Relaxed structures: Th2FeS5

In Th2FeS5, the spins of the Fe atoms were started parallel, alternating in sign from one plane of Fe to the next, or absent. Indices refer to the conventional cell of the ordered crystal (C2/c). The atoms, the lattice and the sizes of the moments relaxed in each state.

Th2FeS5 (C2/c), spins ferromagnetic, relaxed in PBEsol:
{"group": "C2/c", "cell": {"a": 14.836, "b": 6.144, "c": 7.193, "beta": 96.82}, "sites": [["Fe", "4d", 0.25, 0.25, 0.5], ["S", "4e", 0, 0.0916, 0.75], ["S", "8f", 0.0912, 0.3653, 0.4343], ["S", "8f", 0.2232, 0.0773, 0.8099], ["Th", "8f", 0.1073, 0.2128, 0.0786]]}

Th2FeS5 (C2/c), spins alternating (001) planes, relaxed in PBEsol:
{"group": "C2/c", "cell": {"a": 14.795, "b": 6.24, "c": 7.132, "beta": 97.2}, "sites": [["Fe", "4c", 0.25, 0.25, 0], ["S", "4e", 0, 0.0855, 0.25], ["S", "8f", 0.0919, 0.3672, 0.9367], ["S", "8f", 0.222, 0.0767, 0.3062], ["Th", "8f", 0.1077, 0.2159, 0.5801]]}

Th2FeS5 (C2/c), no spin, relaxed in PBEsol:
{"group": "C2/c", "cell": {"a": 16.649, "b": 5.513, "c": 7.01, "beta": 97.12}, "sites": [["Fe", "4d", 0.25, 0.25, 0.5], ["S", "4e", 0, 0.1093, 0.75], ["S", "8f", 0.1142, 0.3395, 0.4441], ["S", "8f", 0.227, 0.0985, 0.8063], ["Th", "8f", 0.1166, 0.1755, 0.07]]}
